Relaxed structures: FeCoPdCu

Biaxial strain was applied to FeCoPdCu in the (001) plane. Positive strain is tensile. Indices refer to the conventional cell of the ordered crystal (Pmmm). On the tetragonal axes of the simpler crystal in which Fe and Co aren't told apart, (001) is of the type {001}. The atoms and the rest of the lattice relaxed, so that the only stress is the imposed one.

FeCoPdCu (Pmmm), -3% biaxial strain in the (001) plane, spin-polarized, relaxed in PBEsol (VASP):
{"group": "Pmmm", "cell": {"a": 3.378, "b": 3.53, "c": 3.93}, "sites": [["Co", "1f", 0.5, 0.5, 0], ["Cu", "1g", 0, 0.5, 0.5], ["Fe", "1a", 0, 0, 0], ["Pd", "1d", 0.5, 0, 0.5]]}

FeCoPdCu (Pmmm), -1.5% biaxial strain in the (001) plane, spin-polarized, relaxed in PBEsol (VASP):
{"group": "Pmmm", "cell": {"a": 3.431, "b": 3.585, "c": 3.872}, "sites": [["Co", "1f", 0.5, 0.5, 0], ["Cu", "1g", 0, 0.5, 0.5], ["Fe", "1a", 0, 0, 0], ["Pd", "1d", 0.5, 0, 0.5]]}

FeCoPdCu (Pmmm), +1.5% biaxial strain in the (001) plane, spin-polarized, relaxed in PBEsol (VASP):
{"group": "Pmmm", "cell": {"a": 3.535, "b": 3.694, "c": 3.75}, "sites": [["Co", "1f", 0.5, 0.5, 0], ["Cu", "1g", 0, 0.5, 0.5], ["Fe", "1a", 0, 0, 0], ["Pd", "1d", 0.5, 0, 0.5]]}

FeCoPdCu (Pmmm), +3% biaxial strain in the (001) plane, spin-polarized, relaxed in PBEsol (VASP):
{"group": "Pmmm", "cell": {"a": 3.587, "b": 3.688, "c": 3.748}, "sites": [["Co", "1d", 0.5, 0, 0.5], ["Cu", "1g", 0, 0.5, 0.5], ["Fe", "1a", 0, 0, 0], ["Pd", "1f", 0.5, 0.5, 0]]}

FeCoPdCu (Pmmm), +3% biaxial strain in the (001) plane, other dimensions held, spin-polarized, relaxed in PBEsol (VASP):
{"group": "Pmmm", "cell": {"a": 3.587, "b": 3.748, "c": 3.812}, "sites": [["Co", "1f", 0.5, 0.5, 0], ["Cu", "1g", 0, 0.5, 0.5], ["Fe", "1a", 0, 0, 0], ["Pd", "1d", 0.5, 0, 0.5]]}
